Relaxed structures: Ga2Se3

A uniaxial stress strained Ga2Se3 along [001]. Positive strain is tensile. The atoms and the rest of the lattice relaxed, so that the only stress is the imposed one.

Ga2Se3 (Cc), -2% uniaxial strain along [001], relaxed in r2SCAN (VASP):
{"group": "Cc", "cell": {"a": 6.69, "b": 11.906, "c": 6.557, "beta": 107.55}, "sites": [["Ga", "4a", 0.0308, 0.2523, 0.5032], ["Ga", "4a", 0.4989, 0.4158, 0.5005], ["Se", "4a", 0.1335, 0.4161, 0.3632], ["Se", "4a", 0.144, 0.2562, 0.8937], ["Se", "4a", 0.163, 0.079, 0.387]]}

Ga2Se3 (Cc), -2% uniaxial strain along [001], relaxed in PBEsol (GPAW):
{"group": "Cc", "cell": {"a": 6.636, "b": 11.762, "c": 6.52, "beta": 107.79}, "sites": [["Ga", "4a", 0.0294, 0.252, 0.5035], ["Ga", "4a", 0.4995, 0.4148, 0.5003], ["Se", "4a", 0.1281, 0.4192, 0.3563], ["Se", "4a", 0.1394, 0.2632, 0.8972], ["Se", "4a", 0.1738, 0.0785, 0.3903]]}

Ga2Se3 (Cc), -1% uniaxial strain along [001], relaxed in r2SCAN (VASP):
{"group": "Cc", "cell": {"a": 6.706, "b": 11.854, "c": 6.623, "beta": 108.12}, "sites": [["Ga", "4a", 0.031, 0.2521, 0.504], ["Ga", "4a", 0.4992, 0.4155, 0.5007], ["Se", "4a", 0.1333, 0.4159, 0.3637], ["Se", "4a", 0.1441, 0.2566, 0.8926], ["Se", "4a", 0.1627, 0.0788, 0.3867]]}

Ga2Se3 (Cc), -1% uniaxial strain along [001], relaxed in PBEsol (GPAW):
{"group": "Cc", "cell": {"a": 6.651, "b": 11.711, "c": 6.587, "beta": 108.34}, "sites": [["Ga", "4a", 0.0297, 0.2517, 0.5043], ["Ga", "4a", 0.4999, 0.4144, 0.5008], ["Se", "4a", 0.1278, 0.4187, 0.3565], ["Se", "4a", 0.1395, 0.2637, 0.8959], ["Se", "4a", 0.1733, 0.0781, 0.3901]]}

Ga2Se3 (Cc), +1% uniaxial strain along [001], relaxed in r2SCAN (VASP):
{"group": "Cc", "cell": {"a": 6.732, "b": 11.765, "c": 6.757, "beta": 109.14}, "sites": [["Ga", "4a", 0.0002, 0.0852, 0.999], ["Ga", "4a", 0.4681, 0.2488, 0.9944], ["Se", "4a", 0.338, 0.4219, 0.1141], ["Se", "4a", 0.356, 0.2426, 0.6097], ["Se", "4a", 0.3674, 0.0849, 0.1352]]}

Ga2Se3 (Cc), +1% uniaxial strain along [001], relaxed in PBEsol (GPAW):
{"group": "Cc", "cell": {"a": 6.677, "b": 11.622, "c": 6.72, "beta": 109.39}, "sites": [["Ga", "4a", 0.0007, 0.0863, 0.0018], ["Ga", "4a", 0.0304, 0.251, 0.5058], ["Se", "4a", 0.1272, 0.4179, 0.3573], ["Se", "4a", 0.1393, 0.2644, 0.8931], ["Se", "4a", 0.1726, 0.0775, 0.3896]]}

Ga2Se3 (Cc), +2% uniaxial strain along [001], relaxed in r2SCAN (VASP):
{"group": "Cc", "cell": {"a": 6.744, "b": 11.727, "c": 6.824, "beta": 109.61}, "sites": [["Ga", "4a", 0.0003, 0.0857, 0.0017], ["Ga", "4a", 0.032, 0.2508, 0.5059], ["Se", "4a", 0.1325, 0.4147, 0.3654], ["Se", "4a", 0.1437, 0.2577, 0.8887], ["Se", "4a", 0.1617, 0.0778, 0.3859]]}

Ga2Se3 (Cc), +2% uniaxial strain along [001], relaxed in PBEsol (GPAW):
{"group": "Cc", "cell": {"a": 6.687, "b": 11.585, "c": 6.786, "beta": 109.88}, "sites": [["Ga", "4a", 0.0012, 0.0866, 0.0022], ["Ga", "4a", 0.0307, 0.2506, 0.5063], ["Se", "4a", 0.1269, 0.4175, 0.358], ["Se", "4a", 0.1391, 0.2645, 0.8917], ["Se", "4a", 0.1722, 0.0772, 0.3894]]}

Ga2Se3 (Cc), +2% uniaxial strain along [001], other dimensions held, relaxed in r2SCAN (VASP):
{"group": "Cc", "cell": {"a": 6.734, "b": 11.808, "c": 6.824, "beta": 108.98}, "sites": [["Ga", "4a", 0.0004, 0.0853, 0.0022], ["Ga", "4a", 0.0319, 0.2504, 0.5055], ["Se", "4a", 0.1336, 0.414, 0.3669], ["Se", "4a", 0.1436, 0.2564, 0.8881], ["Se", "4a", 0.1607, 0.0778, 0.3848]]}

Ga2Se3 (Cc), +2% uniaxial strain along [001], other dimensions held, relaxed in PBEsol (GPAW):
{"group": "Cc", "cell": {"a": 6.679, "b": 11.664, "c": 6.786, "beta": 109.23}, "sites": [["Ga", "4a", 0.0011, 0.0862, 0.0025], ["Ga", "4a", 0.0309, 0.2502, 0.5063], ["Se", "4a", 0.128, 0.4167, 0.3595], ["Se", "4a", 0.1392, 0.2632, 0.8913], ["Se", "4a", 0.1711, 0.0773, 0.388]]}
